Computed properties of Ba2Ni4Zn3Ga (P-4m2)

Ba2Ni4Zn3Ga was derived from Ba2Au4Zn3Ga (P-4m2) by replacing Au by Ni.

VASP relaxed the cell in r2SCAN, with PBE PAW potentials (Ni, Zn, Ga_d, Ba_sv_GW), a 520 eV cutoff, Gaussian smearing of 0.1 eV. A copy was also relaxed with PBEsol (VASP) and the machine-learned potential SevenNet-0.

Computing times, on virtual CPUs of a shared Intel Xeon server
Method | k-points | One run
r2SCAN (VASP) | 6×6×3 | 3.7 min on 6 CPUs
PBEsol (VASP) | 6×6×3 | 4.8 min on 1 CPU
mBEEF (VASP) | 6×6×3 | 8.3 min on 2 CPUs
SevenNet-0 | n/a | under 1 s on 1 CPU
One run is the wall time to compute the 10-atom cell from scratch, at fixed geometry with those k-points, plus any analysis of its bands, orbitals and charges, which differs between methods.

A machine-learned potential finds that this structure, once disturbed, distorts and gains at least 5 meV per atom. The properties listed below are for a state with no moment on Ni. The density of states is a broadened average over interpolated bands, and can be 20% or more from the value at the Fermi level itself.

The crystal is tetragonal (P-4m2). Its primitive cell in extended XYZ format, in Å:
10
Lattice="-4.3277 0 0 0 -4.3277 0 0 0 10.0955" pbc="T T T"
Zn -2.164 -2.164 5.048
Zn 0 -2.164 8.928
Zn -2.164 0 1.168
Ga 0 0 5.048
Ba 0 -2.164 2.42
Ba -2.164 0 7.675
Ni 0 0 0
Ni -2.164 -2.164 0
Ni 0 -2.164 6.218
Ni -2.164 0 3.878

Formation energy (eV/atom): r2SCAN gives −0.111, PBEsol gives −0.121, SevenNet-0 gives −0.189
Volume per atom (Å³): r2SCAN gives 18.91, PBEsol gives 18.25, SevenNet-0 gives 19.31
Density of states at E_F (states/eV per atom): r2SCAN gives 0.55, PBEsol gives 0.59

It has no band gap in r2SCAN, and the states at the Fermi level are mainly Ni d.

At 0 K, SevenNet-0 finds it unstable against strain.